Relaxed structures: Ga3AlSb4

In Ga3AlSb4, one Al atom in 4 (site 1 of 2) was replaced by Ge or In. All runs used one cell of 32 atoms, in which the atoms and the lattice relaxed.

Ga3AlSb4 (Pm), relaxed in PBE (GPAW):
{"group": "Pm", "cell": {"a": 10.457, "b": 4.387, "c": 10.457, "beta": 92.79}, "sites": [["Al", "1a", 0.3337, 0, 0.6666], ["Al", "1b", 0.0834, 0.5, 0.9168], ["Ga", "1a", 0.4169, 0, 0.0836], ["Ga", "1a", 0.8329, 0, 0.1666], ["Ga", "1a", 0.9161, 0, 0.5827], ["Ga", "1b", 0.1659, 0.5, 0.3331], ["Ga", "1b", 0.5833, 0.5, 0.4162], ["Ga", "1b", 0.6667, 0.5, 0.833], ["Sb", "1a", 0.1462, 0, 0.4793], ["Sb", "1a", 0.2294, 0, 0.8966], ["Sb", "1a", 0.6463, 0, 0.9791], ["Sb", "1a", 0.7289, 0, 0.396], ["Sb", "1b", 0.396, 0.5, 0.2294], ["Sb", "1b", 0.4795, 0.5, 0.6461], ["Sb", "1b", 0.8964, 0.5, 0.729], ["Sb", "1b", 0.9788, 0.5, 0.1464]]}

Ge substituting for Al (site 1 of 2) in Ga3AlSb4 (Pm), 1 in 4, relaxed in PBE (GPAW):
32
Lattice="0 -8.802 0 10.4785 0 -0.016 -0.5181 4.401 10.4549" pbc="T T T"
Ga 4.338 -4.401 0.869
Ga 4.326 0 0.872
Sb 10.184 -6.6 1.513
Sb 10.184 -2.202 1.513
Ga 8.644 -4.401 1.729
Ga 8.652 0 1.739
Sb 4.026 -6.601 2.387
Sb 4.026 -2.201 2.387
Ga 1.573 -6.593 3.478
Ga 1.573 -2.209 3.478
Sb 7.423 -4.401 4.118
Sb 7.437 0 4.135
Ga 5.899 -6.604 4.328
Ga 5.899 -2.198 4.328
Sb 1.268 -4.401 5.003
Sb 1.253 0 4.988
Ga 9.285 -4.401 6.069
Ga 9.288 0 6.097
Sb 4.714 -2.273 6.744
Sb 4.714 2.273 6.744
Al 3.11 -4.401 6.969
Ge 3.186 0 6.96
Sb 9.012 -2.208 7.605
Sb 9.012 2.208 7.605
Ga 6.565 -2.213 8.711
Ga 6.565 2.213 8.711
Sb 1.936 -4.401 9.378
Sb 1.922 0 9.396
Al 0.395 -2.21 9.579
Al 0.395 2.21 9.579
Sb 6.264 -4.401 10.243
Sb 6.266 0 10.215

In substituting for Al (site 1 of 2) in Ga3AlSb4 (Pm), 1 in 4, relaxed in PBE (GPAW):
32
Lattice="0 -8.8077 0 10.5058 0 -0.0022 -0.5056 4.4038 10.4866" pbc="T T T"
Ga 4.341 -4.404 0.903
Ga 4.345 0 0.879
Sb 10.189 -6.611 1.525
Sb 10.189 -2.196 1.525
Ga 8.661 -4.404 1.706
Ga 8.655 0 1.787
Sb 4.044 -6.61 2.414
Sb 4.044 -2.198 2.414
Ga 1.56 -6.589 3.465
Ga 1.56 -2.219 3.465
Sb 7.485 -4.404 4.117
Sb 7.427 0 4.171
Ga 5.927 -6.584 4.351
Ga 5.927 -2.224 4.351
Sb 1.207 0 4.935
Sb 1.298 -4.404 5.023
Ga 9.333 -4.404 6.094
Ga 9.301 0 6.107
Sb 4.785 -2.287 6.773
Sb 4.785 2.287 6.773
Al 3.17 -4.404 6.988
In 3.157 0 6.988
Sb 9.065 -2.207 7.638
Sb 9.065 2.207 7.638
Ga 6.616 -2.22 8.749
Ga 6.616 2.22 8.749
Sb 1.971 -4.404 9.404
Sb 1.896 0 9.519
Al 0.401 -2.224 9.624
Al 0.401 2.224 9.624
Sb 6.279 0 10.246
Sb 6.31 -4.404 10.296
